PtAg15 (P-6m2)

This crystal was derived from PtAu15 (P-6m2) by replacing Au by Cu, then replacing Cu by Ag.

Structure relaxed by r2SCAN in our DFT code. Relaxed separately: the hybrid HSE06 (our DFT code), PBEsol (our DFT code) and the machine-learned potential PET-OMAD-S.

Computing times, on virtual CPUs of a shared AMD EPYC server
Method | k-points | One run
r2SCAN (our DFT code) | 7×7×4 | 2.2 min on 1 CPU
r2SCAN (VASP) | 7×7×4 | not given
PBEsol (our DFT code) | 7×7×4 | 82 s on 1 CPU
r2SCAN+SOC (our DFT code) | 7×7×4 | 1.7 min on 6 CPUs
HSE06 (our DFT code) | 7×7×4 | 2.1 min on 16 CPUs
PET-OMAD-S | n/a | under 1 s on 1 CPU
One run is the wall time to compute the 16-atom cell from scratch, at fixed geometry with those k-points, plus any analysis of its bands, orbitals and charges, which differs between methods.

HSE06 tends to make a metal's bands too wide and its moments too large, so a GGA is often nearer to measurement. The density of states is a broadened average over interpolated bands, and can be 20% or more from the value at the Fermi level itself.

The crystal is hexagonal (P-6m2). Its primitive cell in extended XYZ format, in Å:
16
Lattice="5.7857 0 0 -2.8929 5.0106 0 0 0 9.4723" pbc="T T T"
Pt 0 0 0
Ag 0 0 4.736
Ag 0 3.34 2.388
Ag 0 3.34 7.085
Ag 1.44 2.509 0
Ag -1.44 2.509 0
Ag 0 5.004 0
Ag 1.454 2.501 4.736
Ag 4.332 2.501 4.736
Ag 2.893 0.008 4.736
Ag 4.348 0.83 2.349
Ag 1.438 0.83 7.124
Ag 2.893 3.35 2.349
Ag 4.348 0.83 7.124
Ag 1.438 0.83 2.349
Ag 2.893 3.35 7.124

Property | r2SCAN | HSE06 | PBEsol | PET-OMAD-S
Formation energy (eV/atom) | −0.001 | −0.002 | 0.011 | 0.006
Volume per atom (Å³) | 17.16 | 17.55 | 16.56 | 16.50
Bulk modulus (GPa) | n/a | n/a | n/a | 122
Density of states within 0.4 eV of E_F (states/eV per atom) | 0.28 | 0.25 | 0.31 | n/a
Highest phonon at Γ (cm⁻¹) | n/a | n/a | 179 | 176

It has no band gap in r2SCAN. It has none in HSE06 either. The tight-binding model GFN1-xTB disagrees on the volume per atom, giving 18.81 Å³.

At 0 K, PBEsol finds no imaginary vibration at the zone centre.